Relaxed structures: Si5C4Ge

One point defect at a time was put into Si5C4Ge: Si vacancy (site 3 of 5); Si vacancy (site 4 of 5); Si vacancy (site 5 of 5). The perfect cell has 30 atoms. Its lattice was held, and the atoms relaxed.

A neutral Si vacancy (site 3 of 5) in Si5C4Ge (Cm), 30-atom cell, relaxed in r2SCAN (VASP):
29
Lattice="5.3863 -4.7589 0.0088 -5.3863 -4.7589 -0.0088 3.9061 0 -6.9839" pbc="T T T"
C 3.981 -6.345 -6.956
Si 2.095 -6.345 -6.933
Si 7.56 -4.873 -6.838
Si 2.173 -3.059 -6.846
Si 4.49 -7.935 -5.994
Si 4.49 -4.755 -5.994
C 1.186 -6.345 -5.379
C 6.376 -4.774 -5.404
C 0.989 -3.158 -5.413
Si 1.503 -7.903 -4.5
Si 1.503 -4.787 -4.5
C 3.474 -7.953 -4.374
C 3.474 -4.737 -4.374
Si 1.433 -1.586 -4.379
C 3.254 -1.586 -4.042
Si 3.963 -6.345 -3.474
Si -1.363 -4.766 -3.497
Si 4.023 -3.165 -3.488
C 0.421 -7.914 -2.903
C 0.421 -4.777 -2.903
C 0.328 -1.586 -2.826
Si 0.633 -6.345 -1.814
Si 6.016 -4.73 -1.797
Si 0.63 -3.202 -1.806
Ge 2.863 -6.345 -1.473
Ge -2.486 -4.72 -1.472
Ge 2.9 -3.212 -1.463
C -0.008 -9.299 -0.08
C -0.008 -3.391 -0.08

A neutral Si vacancy (site 3 of 5) in Si5C4Ge (Cm), 30-atom cell, relaxed in PBEsol (VASP):
29
Lattice="5.3863 -4.7383 0.0098 -5.3863 -4.7383 -0.0098 3.9047 0 -6.9886" pbc="T T T"
C 3.983 -6.318 -6.963
Si 2.092 -6.318 -6.943
Si 7.571 -4.885 -6.808
Si 2.185 -3.013 -6.818
Si 4.496 -7.899 -6.001
Si 4.496 -4.736 -6.001
C 1.164 -6.318 -5.391
C 6.365 -4.758 -5.394
C 0.979 -3.139 -5.403
Si 1.502 -7.871 -4.501
Si 1.502 -4.764 -4.501
C 3.468 -7.917 -4.391
C 3.468 -4.718 -4.391
Si 1.428 -1.579 -4.367
C 3.251 -1.579 -4.065
Si 3.96 -6.318 -3.488
Si -1.362 -4.745 -3.513
Si 4.025 -3.152 -3.503
C 0.423 -7.88 -2.908
C 0.423 -4.756 -2.908
C 0.322 -1.579 -2.82
Si 0.61 -6.318 -1.815
Si 6.012 -4.71 -1.8
Si 0.626 -3.188 -1.81
Ge 2.851 -6.318 -1.484
Ge -2.474 -4.664 -1.472
Ge 2.913 -3.233 -1.462
C 0.006 -9.27 -0.078
C 0.006 -3.366 -0.078

A neutral Si vacancy (site 4 of 5) in Si5C4Ge (Cm), 30-atom cell, relaxed in r2SCAN (VASP):
29
Lattice="5.3863 -4.7589 0.0088 -5.3863 -4.7589 -0.0088 3.9061 0 -6.9839" pbc="T T T"
C -1.284 -4.759 -6.991
C 3.943 -6.384 -6.9
Si 7.596 -4.759 -6.937
C 3.943 -3.134 -6.9
Si 2.072 -6.366 -6.818
Si 2.072 -3.152 -6.818
Si 4.55 -7.907 -5.981
Si 4.56 -4.759 -5.98
Si 4.55 -1.611 -5.981
C 0.908 -6.501 -5.49
C 6.475 -4.759 -5.46
C 0.908 -3.016 -5.49
Si 1.473 -7.904 -4.492
Si 1.473 -1.614 -4.492
C 3.438 -7.911 -4.388
C 3.705 -4.759 -4.422
C 3.438 -1.607 -4.388
Si -1.352 -4.759 -3.739
Si 4.016 -6.281 -3.513
Si 4.016 -3.237 -3.513
C 0.429 -7.914 -2.84
C 0.429 -1.604 -2.84
C -0.266 -4.759 -2.339
Si 6.13 -4.759 -1.855
Si 0.553 -6.354 -1.722
Si 0.553 -3.164 -1.722
Ge 2.852 -6.253 -1.522
Ge 2.852 -3.265 -1.522
Ge -2.28 -4.759 -1.436

A neutral Si vacancy (site 4 of 5) in Si5C4Ge (Cm), 30-atom cell, relaxed in PBEsol (VASP):
29
Lattice="5.3863 -4.7383 0.0098 -5.3863 -4.7383 -0.0098 3.9047 0 -6.9886" pbc="T T T"
Si 7.57 -4.738 -6.98
C 3.948 -6.325 -6.904
C 3.948 -3.152 -6.904
Si 2.087 -6.197 -6.726
Si 2.087 -3.28 -6.726
Si 4.519 -7.863 -6.005
Si 4.589 -4.738 -5.976
Si 4.519 -1.614 -6.005
C 6.473 -4.738 -5.462
C 0.868 -6.438 -5.44
C 0.868 -3.039 -5.44
Si 1.476 -7.885 -4.482
Si 1.476 -1.591 -4.482
C 3.432 -7.885 -4.407
C 3.652 -4.738 -4.434
C 3.432 -1.592 -4.407
Si -1.124 -4.738 -3.921
Si 3.997 -6.274 -3.513
Si 3.997 -3.203 -3.513
C 0.411 -7.886 -2.849
C 0.411 -1.591 -2.849
C -0.297 -4.738 -2.331
Si 6.112 -4.738 -1.859
Si 0.548 -6.329 -1.724
Si 0.548 -3.148 -1.724
Ge 2.868 -6.37 -1.476
Ge -2.261 -4.738 -1.543
Ge 2.868 -3.107 -1.476
C -5.199 -4.738 -0.026

A neutral Si vacancy (site 5 of 5) in Si5C4Ge (Cm), 30-atom cell, relaxed in r2SCAN (VASP):
29
Lattice="5.3863 -4.7589 0.0088 -5.3863 -4.7589 -0.0088 3.9061 0 -6.9839" pbc="T T T"
C 4.079 -6.345 -6.963
Si 7.422 -5.131 -6.873
C -1.453 -4.775 -6.854
Si 2.036 -2.801 -6.882
C 3.934 -3.156 -6.845
Si 4.437 -7.923 -5.905
Si 4.437 -4.767 -5.905
Si 4.487 -1.586 -5.883
C 1.002 -6.345 -5.405
C 6.296 -4.795 -5.353
C 0.91 -3.137 -5.362
Si 1.45 -7.971 -4.469
Si 1.45 -4.719 -4.469
C 3.369 -7.976 -4.327
C 3.369 -4.714 -4.327
Si 1.34 -1.586 -4.333
C 3.381 -1.586 -4.241
Si -1.44 -4.753 -3.361
Si 3.946 -3.179 -3.352
Ge 3.626 -6.345 -3.161
C 0.402 -7.941 -2.83
C 0.402 -4.749 -2.83
C 0.279 -1.586 -2.66
Si 0.859 -6.345 -1.883
Si 6.039 -4.75 -1.678
Si 0.653 -3.182 -1.687
Ge -2.484 -4.541 -1.321
Ge 2.902 -3.39 -1.313
Si -1.798 -6.345 -0.028

A neutral Si vacancy (site 5 of 5) in Si5C4Ge (Cm), 30-atom cell, relaxed in PBEsol (VASP):
29
Lattice="5.3863 -4.7383 0.0098 -5.3863 -4.7383 -0.0098 3.9047 0 -6.9886" pbc="T T T"
C 4.088 -6.318 -6.975
Si 7.42 -5.109 -6.87
C -1.454 -4.751 -6.862
C 3.932 -3.146 -6.852
Si 2.034 -2.788 -6.88
Si 4.44 -7.887 -5.91
Si 4.44 -4.749 -5.91
Si 4.488 -1.579 -5.89
C 1 -6.318 -5.407
C 6.292 -4.772 -5.353
C 0.905 -3.126 -5.363
Si 1.452 -7.935 -4.467
Si 1.452 -4.701 -4.467
C 3.37 -7.935 -4.332
C 3.37 -4.7 -4.332
Si 1.339 -1.579 -4.331
C 3.372 -1.579 -4.256
Si -1.437 -4.733 -3.373
Si 3.949 -3.164 -3.363
Ge 3.625 -6.318 -3.155
C 0.403 -7.904 -2.831
C 0.403 -4.731 -2.831
C 0.268 -1.579 -2.663
Si 0.87 -6.318 -1.875
Si 6.027 -4.726 -1.679
Si 0.64 -3.171 -1.689
Ge -2.487 -4.519 -1.329
Ge 2.9 -3.379 -1.319
Si -1.789 -6.318 -0.022
